Orthorhombic Rb2K2Mg2SnSi from first principles

Rb2K2Mg2SnSi was built from RbKCdSn (Amm2) by replacing 50% of the Sn by Si in an ordered pattern, then replacing Cd by Mg.

Method
VASP relaxed the cell in r2SCAN, with PBE PAW potentials (Mg, Si, K_sv, Rb_sv, Sn_d), a 450 eV cutoff, Gaussian smearing of 0.1 eV. A copy was also relaxed with PBEsol (VASP) and the machine-learned potential MACE-MPA-0.

Computing times, on virtual CPUs of a shared Intel Xeon server
Method | k-points | One run
r2SCAN (VASP) | 6×6×6 | not given
r2SCAN (GPAW) | 6×6×6 | 5.6 min on 8 CPUs
PBEsol (VASP) | 6×6×6 | not given
HSE06 (VASP) | 4×4×4 | not given
MACE-MPA-0 | n/a | under 1 s on 1 CPU
One run is the wall time to compute the 8-atom cell from scratch, at fixed geometry with those k-points, plus any analysis of its bands, orbitals and charges, which differs between methods.

Structure
data_Rb2K2Mg2SnSi
_symmetry_space_group_name_H-M 'Amm2'
_symmetry_Int_Tables_number 38
_cell_length_a 6.51
_cell_length_b 11.081
_cell_length_c 8.617
_cell_angle_alpha 90
_cell_angle_beta 90
_cell_angle_gamma 90
loop_
_atom_site_label
_atom_site_fract_x
_atom_site_fract_y
_atom_site_fract_z
K1 0.5 0.1672 0.2902
Rb1 0 0.1713 0.0241
Mg1 0.2421 0 0.6379
Si1 0 0 0.4026
Sn1 0.5 0 0.8954

Properties
Property | r2SCAN | PBEsol | MACE-MPA-0
Band gap (eV) | 0.40 | 0.12 | n/a
Formation energy (eV/atom) | −0.119 | −0.050 | −0.015
Volume per atom (Å³) | 38.85 | 37.61 | 39.08
Bulk modulus (GPa) | n/a | n/a | 12
Harmonic-mean electron mass (m_e) | 0.186 | n/a | n/a
Harmonic-mean hole mass (m_e) | 1.19 | n/a | n/a

In r2SCAN the gap is indirect; the valence edge is mainly Sn p and Si p.

Stability
At 0 K, MACE-MPA-0 finds no imaginary vibration in a supercell of 64 atoms.